Crystal record: KEuAg2As2 (P-3m1)

This crystal was derived from KEuPt2As2 (P-3m1; itself made from SrPtAs by substitution) by replacing Pt by Ag.

VASP relaxed the cell in PBEsol, with PBE PAW potentials (K_sv, As, Ag, Eu), a 500 eV cutoff, Gaussian smearing of 0.1 eV. That geometry also served for r2SCAN (VASP). A copy was also relaxed with the machine-learned potential PET-OMat-S.

Computing times, on virtual CPUs of a shared server
Method | k-points | One run
PBEsol (VASP) | 9×9×4 | 2 min on 12 CPUs
r2SCAN (VASP) | 9×9×4 | 44 min on 8 CPUs
PET-OMat-S | n/a | under 1 s on 1 CPU
One run is the wall time to compute the 6-atom cell from scratch, at fixed geometry with those k-points, plus any analysis of its bands, orbitals and charges, which differs between methods.

The density of states is a broadened average over interpolated bands, and can be 20% or more from the value at the Fermi level itself. The orbitals' densities at the program's own Fermi level add up to more than the PBEsol density of states. Two such values in three are over 10% too low, and some by half. PBEsol: Without U the 4f levels lie too near the Fermi level. r2SCAN: Without U the 4f levels lie too near the Fermi level. The spins were started parallel, and another order may lie lower.

data_KEuAg2As2
_symmetry_space_group_name_H-M 'P-3m1'
_symmetry_Int_Tables_number 164
_cell_length_a 4.438
_cell_length_b 4.438
_cell_length_c 8.596
_cell_angle_alpha 90
_cell_angle_beta 90
_cell_angle_gamma 120
loop_
_atom_site_label
_atom_site_fract_x
_atom_site_fract_y
_atom_site_fract_z
K1 0 0 0
As1 0.6667 0.3333 0.2991
Eu1 0 0 0.5
Ag1 0.3333 0.6667 0.2748

At 0 K, PET-OMat-S finds no imaginary vibration in a supercell of 48 atoms.

Property | Method and value
Formation energy (eV/atom) | PBEsol gives −0.563, PET-OMat-S gives −0.559
Spin moment per atom (μB) | PBEsol gives 1.05, r2SCAN gives 1.05
Volume per atom (Å³) | PBEsol gives 24.44, PET-OMat-S gives 26.19
Bulk modulus (GPa) | PET-OMat-S gives 35
Density of states at E_F (states/eV per atom) | PBEsol gives 0.79, r2SCAN gives 0.56

It has no band gap in PBEsol, and the states at the Fermi level are mainly Eu f.